Relaxed structures: RuCoAl2

Biaxial strain was applied to RuCoAl2 in the (001) plane. Positive strain is tensile. The atoms and the rest of the lattice relaxed, so that the only stress is the imposed one.

RuCoAl2 (P4/mmm), -0.8% biaxial strain in the (001) plane, relaxed in r2SCAN (VASP):
{"group": "P4/mmm", "cell": {"a": 2.893, "c": 5.839}, "sites": [["Al", "2g", 0, 0, 0.2585], ["Co", "1d", 0.5, 0.5, 0.5], ["Ru", "1c", 0.5, 0.5, 0]]}

RuCoAl2 (P4/mmm), -0.8% biaxial strain in the (001) plane, relaxed in PBEsol (VASP):
{"group": "P4/mmm", "cell": {"a": 2.89, "c": 5.832}, "sites": [["Al", "2g", 0, 0, 0.2591], ["Co", "1d", 0.5, 0.5, 0.5], ["Ru", "1c", 0.5, 0.5, 0]]}

RuCoAl2 (P4/mmm), -1.6% biaxial strain in the (001) plane, relaxed in r2SCAN (VASP):
{"group": "P4/mmm", "cell": {"a": 2.87, "c": 5.879}, "sites": [["Al", "2g", 0, 0, 0.2595], ["Co", "1d", 0.5, 0.5, 0.5], ["Ru", "1c", 0.5, 0.5, 0]]}

RuCoAl2 (P4/mmm), -1.6% biaxial strain in the (001) plane, relaxed in PBEsol (VASP):
{"group": "P4/mmm", "cell": {"a": 2.867, "c": 5.875}, "sites": [["Al", "2g", 0, 0, 0.2601], ["Co", "1d", 0.5, 0.5, 0.5], ["Ru", "1c", 0.5, 0.5, 0]]}

RuCoAl2 (P4/mmm), -2.4% biaxial strain in the (001) plane, relaxed in r2SCAN (VASP):
{"group": "P4/mmm", "cell": {"a": 2.847, "c": 5.922}, "sites": [["Al", "2g", 0, 0, 0.2606], ["Co", "1d", 0.5, 0.5, 0.5], ["Ru", "1c", 0.5, 0.5, 0]]}

RuCoAl2 (P4/mmm), -2.4% biaxial strain in the (001) plane, relaxed in PBEsol (VASP):
{"group": "P4/mmm", "cell": {"a": 2.844, "c": 5.922}, "sites": [["Al", "2g", 0, 0, 0.2612], ["Co", "1d", 0.5, 0.5, 0.5], ["Ru", "1c", 0.5, 0.5, 0]]}

RuCoAl2 (P4/mmm), -2.4% biaxial strain in the (001) plane, relaxed in LDA (SIESTA):
{"group": "P4/mmm", "cell": {"a": 2.821, "c": 5.882}, "sites": [["Al", "2g", 0, 0, 0.2629], ["Co", "1d", 0.5, 0.5, 0.5], ["Ru", "1c", 0.5, 0.5, 0]]}

RuCoAl2 (P4/mmm), -2.4% biaxial strain in the (001) plane, other dimensions held, relaxed in r2SCAN (VASP):
{"group": "P4/mmm", "cell": {"a": 2.847, "c": 5.803}, "sites": [["Al", "2g", 0, 0, 0.2602], ["Co", "1d", 0.5, 0.5, 0.5], ["Ru", "1c", 0.5, 0.5, 0]]}

RuCoAl2 (P4/mmm), -2.4% biaxial strain in the (001) plane, other dimensions held, relaxed in PBEsol (VASP):
{"group": "P4/mmm", "cell": {"a": 2.844, "c": 5.793}, "sites": [["Al", "2g", 0, 0, 0.2607], ["Co", "1d", 0.5, 0.5, 0.5], ["Ru", "1c", 0.5, 0.5, 0]]}
